Relaxed structures: TaVC2

In TaVC2, every C atom was replaced by B or Ge. Each began in the structure of TaVC2, and the atoms and the lattice relaxed within its symmetry.

TaVB2 (R-3m), held on the lattice of TaVC2, relaxed in PBE (VASP):
{"group": "R-3m", "cell": {"a": 3.078, "c": 14.885}, "sites": [["B", "6c", 0, 0, 0.257], ["Ta", "3b", 0, 0, 0.5], ["V", "3a", 0, 0, 0]]}
